Hexagonal Hf6Se5S from first principles

Hf6Se5S was modelled from TiSe (P63/mmc) by replacing Ti by Hf, then replacing 16.7% of the Se by S in an ordered pattern.

Structure relaxed by r2SCAN in our DFT code. Relaxed separately: the hybrid HSE06 (our DFT code) and PBEsol (our DFT code).

Computing times, on virtual CPUs of a shared AMD EPYC server
Method | k-points | One run
r2SCAN (our DFT code) | 6×6×4 | 98 s on 1 CPU
PBEsol (our DFT code) | 6×6×4 | 63 s on 1 CPU
LAK (VASP) | 6×6×4 | not given
HSE06 (our DFT code) | 6×6×4 | 81 s on 8 CPUs
One run is the wall time to compute the 12-atom cell from scratch, at fixed geometry with those k-points, plus any analysis of its bands, orbitals and charges, which differs between methods.

The formation energy's elemental references include the S8 molecule. HSE06 tends to make a metal's bands too wide and its moments too large, so a GGA is often nearer to measurement. The density of states is a broadened average over interpolated bands, and can be 20% or more from the value at the Fermi level itself. The k-mesh alone can make changes of about 3% in the density of states, so its trend here is hardly resolved.

The crystal is hexagonal (P-62m). Its primitive cell in POSCAR format:
Hf6Se5S
1.0
0 5.9474 0
-5.1506 -2.9737 0
0 0 7.3795
Hf S Se
6 1 5
Direct
0.0092 0 0.004
0.3333 0.6759 0.004
0.6575 0.3241 0.004
0.0092 0 0.496
0.3333 0.6759 0.496
0.6575 0.3241 0.496
0.3333 0 0.25
0.6667 0.6667 0.25
0 0.3333 0.25
0.9966 0.6633 0.75
0.3333 0.3367 0.75
0.6701 0 0.75

Property | Method and value
Formation energy (eV/atom) | r2SCAN gives −1.250, HSE06 gives −1.256, PBEsol gives −1.241
Volume per atom (Å³) | r2SCAN gives 18.84, HSE06 gives 18.70, PBEsol gives 18.30
Bulk modulus (GPa) | PBEsol gives 141
Density of states within 0.4 eV of E_F (states/eV per atom) | r2SCAN gives 0.30, HSE06 gives 0.24, PBEsol gives 0.31
Shear modulus (GPa) | PBEsol gives 89
Debye temperature from elasticity (K) | PBEsol gives 351

It has no band gap in r2SCAN, and the states at the Fermi level are mainly Hf d. It has none in HSE06 either.

At 0 K, r2SCAN finds no imaginary vibration at the zone centre, though the machine-learned potential PET-MAD-S 1.6 finds a vibration that is very soft or unstable. Its r2SCAN energy of mixing from HfSe and HfS in the P63/mmc structure is +9 meV/atom.